Relaxed structures: WMoGe2Si2

Films of WMoGe2Si2 with (100) faces were cut to different thicknesses. Each has the bulk's composition, and bare surfaces. Indices refer to the conventional cell of the ordered crystal (C2/m). The in-plane lattice was held at the bulk's, and all atoms relaxed.

WMoGe2Si2 (C2/m), relaxed in PBEsol (Quantum ESPRESSO):
{"group": "C2/m", "cell": {"a": 8.617, "b": 3.254, "c": 6.507, "beta": 112.03}, "sites": [["Ge", "4i", 0.1648, 0.5, 0.8297], ["Mo", "2a", 0, 0, 0], ["Si", "4i", 0.1631, 0.5, 0.3352], ["W", "2c", 0, 0, 0.5]]}

The (100) surface of WMoGe2Si2 (C2/m), 4.0 Å film, relaxed in PBEsol (Quantum ESPRESSO):
6
Lattice="3.2537 0 0 0 6.5067 0 0 0 15.6339" pbc="T T F"
Ge 0 0.001 6.259
Si 0 3.27 6.819
W 1.627 1.637 7.817
Mo 1.627 4.891 7.817
Si 0 0.005 8.815
Ge 0 3.274 9.375

The (100) surface of WMoGe2Si2 (C2/m), 8.0 Å film, relaxed in PBEsol (Quantum ESPRESSO):
12
Lattice="3.2537 0 0 0 6.5067 0 0 0 19.6289" pbc="T T F"
Ge 0 0.012 6.427
Si 0 3.266 6.667
Mo 1.627 4.903 7.833
W 1.627 1.625 7.871
Si 0 0.054 9.11
Ge 0 3.235 9.178
Si 1.627 1.605 10.519
Ge 1.627 4.931 10.451
W 0 0.034 11.758
Mo 0 3.263 11.795
Si 1.627 4.9 12.962
Ge 1.627 1.647 13.202

The (100) surface of WMoGe2Si2 (C2/m), 12.0 Å film, relaxed in PBEsol (Quantum ESPRESSO):
18
Lattice="3.2537 0 0 0 6.5067 0 0 0 23.6239" pbc="T T F"
Ge 0 0.008 6.413
Si 0 3.263 6.661
Mo 1.627 4.903 7.814
W 1.627 1.622 7.864
Si 0 0.032 9.082
Ge 0 3.246 9.164
Si 1.627 1.6 10.488
Ge 1.627 4.928 10.484
W 0 0.022 11.812
Mo 0 3.275 11.812
Ge 1.627 1.622 13.14
Si 1.627 4.95 13.136
Si 0 0.011 14.542
Ge 0 3.304 14.46
Mo 1.627 1.647 15.81
W 1.627 4.927 15.76
Si 0 3.287 16.963
Ge 0 0.036 17.211

The (100) surface of WMoGe2Si2 (C2/m), 16.0 Å film, relaxed in PBEsol (Quantum ESPRESSO):
24
Lattice="3.2537 0 0 0 6.5067 0 0 0 27.6189" pbc="T T F"
Ge 0 0.009 6.406
Si 0 3.263 6.656
Mo 1.627 4.903 7.821
W 1.627 1.622 7.868
Si 0 0.033 9.079
Ge 0 3.246 9.162
Si 1.627 1.6 10.484
Ge 1.627 4.928 10.478
W 0 0.019 11.81
Mo 0 3.277 11.807
Ge 1.627 1.636 13.122
Si 1.627 4.928 13.111
Si 0 0.006 14.507
Ge 0 3.298 14.497
Mo 1.627 1.657 15.812
W 1.627 4.915 15.809
Ge 0 0.006 17.141
Si 0 3.334 17.135
Ge 1.627 1.688 18.457
Si 1.627 4.901 18.54
Mo 0 0.031 19.798
W 0 3.312 19.751
Si 1.627 1.671 20.963
Ge 1.627 4.925 21.213
